Relaxed structures: FeCo2Sn3

A uniaxial stress strained FeCo2Sn3 along [100]. Positive strain is tensile. Indices refer to the conventional cell of the ordered crystal (Cmmm). On the hexagonal axes of the simpler crystal in which Fe and Co aren't told apart, [100] is of the type <11-20>. The atoms and the rest of the lattice relaxed, so that the only stress is the imposed one.

FeCo2Sn3 (Cmmm), -1% uniaxial strain along [100], spin-polarized, relaxed in PBEsol (VASP):
{"group": "Cmmm", "cell": {"a": 5.2, "b": 9.005, "c": 4.235}, "sites": [["Co", "4e", 0.25, 0.25, 0], ["Fe", "2b", 0, 0.5, 0], ["Sn", "2a", 0, 0, 0], ["Sn", "4j", 0, 0.3329, 0.5]]}

FeCo2Sn3 (Cmmm), -0.5% uniaxial strain along [100], spin-polarized, relaxed in PBEsol (VASP):
{"group": "Cmmm", "cell": {"a": 5.227, "b": 8.984, "c": 4.234}, "sites": [["Co", "4e", 0.25, 0.25, 0], ["Fe", "2b", 0, 0.5, 0], ["Sn", "2a", 0, 0, 0], ["Sn", "4j", 0, 0.3324, 0.5]]}

FeCo2Sn3 (Cmmm), +0.5% uniaxial strain along [100], spin-polarized, relaxed in PBEsol (VASP):
{"group": "Cmmm", "cell": {"a": 5.279, "b": 8.944, "c": 4.231}, "sites": [["Co", "4e", 0.25, 0.25, 0], ["Fe", "2b", 0, 0.5, 0], ["Sn", "2a", 0, 0, 0], ["Sn", "4j", 0, 0.3315, 0.5]]}

FeCo2Sn3 (Cmmm), +1% uniaxial strain along [100], spin-polarized, relaxed in PBEsol (VASP):
{"group": "Cmmm", "cell": {"a": 5.305, "b": 8.924, "c": 4.229}, "sites": [["Co", "4e", 0.25, 0.25, 0], ["Fe", "2b", 0, 0.5, 0], ["Sn", "2a", 0, 0, 0], ["Sn", "4j", 0, 0.331, 0.5]]}

FeCo2Sn3 (Cmmm), +1% uniaxial strain along [100], other dimensions held, spin-polarized, relaxed in PBEsol (VASP):
{"group": "Cmmm", "cell": {"a": 5.305, "b": 8.964, "c": 4.232}, "sites": [["Co", "4e", 0.25, 0.25, 0], ["Fe", "2b", 0, 0.5, 0], ["Sn", "2a", 0, 0, 0], ["Sn", "4j", 0, 0.3313, 0.5]]}
